Relaxed structures: Ta5P6

In Ta5P6, every P atom was replaced by C or As. Each began in the structure of Ta5P6, and the atoms and the lattice relaxed within its symmetry.

Ta5As6 (P63/mcm), held on the lattice of Ta5P6, relaxed in PBE (VASP):
{"group": "P6_3/mcm", "cell": {"a": 6.043, "c": 11.756}, "sites": [["As", "12k", 0, 0.2893, 0.6137], ["Ta", "4d", "1/3", "2/3", 0], ["Ta", "6g", 0, 0.3607, 0.25]]}
